Relaxed structures: TiMnCoPt

In TiMnCoPt, one Ti atom in 8 was replaced by Sc, Nb or Hf. All runs used one cell of 32 atoms, in which the atoms and the lattice relaxed.

TiMnCoPt (F-43m), spin-polarized, relaxed in PBEsol (VASP):
{"group": "F-43m", "cell": {"a": 6.01}, "sites": [["Co", "4d", 0.25, 0.25, 0.75], ["Mn", "4b", 0, 0, 0.5], ["Pt", "4c", 0.25, 0.25, 0.25], ["Ti", "4a", 0, 0, 0]]}

Sc substituting for Ti in TiMnCoPt (F-43m), 1 in 8, spin-polarized, relaxed in PBEsol (VASP):
{"group": "F-43m", "cell": {"a": 12.057}, "sites": [["Co", "16e", 0.1248, 0.1248, 0.6248], ["Co", "16e", 0.1281, 0.1281, 0.1281], ["Mn", "4c", 0.25, 0.25, 0.25], ["Mn", "4d", 0.25, 0.25, 0.75], ["Mn", "24f", 0, 0, 0.2503], ["Pt", "16e", 0.1247, 0.1247, 0.3753], ["Pt", "16e", 0.1271, 0.1271, 0.8729], ["Sc", "4a", 0, 0, 0], ["Ti", "4b", 0, 0, 0.5], ["Ti", "24g", 0.001, 0.25, 0.25]]}

Nb substituting for Ti in TiMnCoPt (F-43m), 1 in 8, spin-polarized, relaxed in PBEsol (VASP):
{"group": "F-43m", "cell": {"a": 12.047}, "sites": [["Co", "16e", 0.1247, 0.1247, 0.6247], ["Co", "16e", 0.1256, 0.1256, 0.1256], ["Mn", "4c", 0.25, 0.25, 0.25], ["Mn", "4d", 0.25, 0.25, 0.75], ["Mn", "24f", 0, 0, 0.2495], ["Nb", "4a", 0, 0, 0], ["Pt", "16e", 0.1248, 0.1248, 0.3752], ["Pt", "16e", 0.1273, 0.1273, 0.8727], ["Ti", "4b", 0, 0, 0.5], ["Ti", "24g", 0.0006, 0.25, 0.25]]}

Hf substituting for Ti in TiMnCoPt (F-43m), 1 in 8, spin-polarized, relaxed in PBEsol (VASP):
{"group": "F-43m", "cell": {"a": 12.069}, "sites": [["Co", "16e", 0.1248, 0.1248, 0.6248], ["Co", "16e", 0.1277, 0.1277, 0.1277], ["Hf", "4a", 0, 0, 0], ["Mn", "4c", 0.25, 0.25, 0.25], ["Mn", "4d", 0.25, 0.25, 0.75], ["Mn", "24f", 0, 0, 0.2508], ["Pt", "16e", 0.1249, 0.1249, 0.3751], ["Pt", "16e", 0.1275, 0.1275, 0.8725], ["Ti", "4b", 0, 0, 0.5], ["Ti", "24g", 0.001, 0.25, 0.25]]}
